CoAuAgIn (I-4m2)

This crystal was modelled from PdAuAgIn (F-43m; itself made from Pd2AuIn by substitution) by replacing Pd by Co.

Structure relaxed by PBEsol in the program VASP. Relaxed separately: r2SCAN+rVV10 (VASP).

Computing times, on virtual CPUs of a shared Intel Xeon server
Method | k-points | One run
PBEsol (VASP) | 8×8×6 | 3.1 min on 2 CPUs
r2SCAN+rVV10 (VASP) | 8×8×6 | 5.1 min on 16 CPUs
One run is the wall time to compute the 8-atom cell from scratch, at fixed geometry with those k-points, plus any analysis of its bands, orbitals and charges, which differs between methods.

A machine-learned potential finds that this structure, once disturbed, distorts and gains at least 12 meV per atom. The density of states is a broadened average over interpolated bands, and can be 20% or more from the value at the Fermi level itself. Bulk CoAuAgIn was computed with one antiparallel order, which can lower its symmetry. At its relaxed geometry under PBEsol, the parallel order ends about 45 meV per magnetic atom higher, and no other order was tried.

The crystal is tetragonal (I-4m2). Its 8-atom cell in POSCAR format:
CoAuAgIn
1.0
0 3.2091 -3.2091
0 -3.2091 -3.2091
-6.2281 0 0
Co Ag In Au
2 2 2 2
Direct
0 0.5 0.75
0.5 0 0.25
0 0.5 0.25
0.5 0 0.75
0 0 0
0.5 0.5 0.5
0 0 0.5
0.5 0.5 0

Formation energy (eV/atom): PBEsol gives 0.125
Volume per atom (Å³): PBEsol gives 16.03, r2SCAN+rVV10 gives 16.77
Density of states within 0.4 eV of E_F (states/eV per atom): PBEsol gives 0.79, r2SCAN+rVV10 gives 0.37

It has no band gap in PBEsol, and the states at the Fermi level are mainly Co d. PBEsol in the program Quantum ESPRESSO has no result, as it relaxes the crystal to another structure. The machine-learned potential PET-OMat-S has no result, as it relaxes the crystal to another structure.

In PBEsol it is unstable against its elements.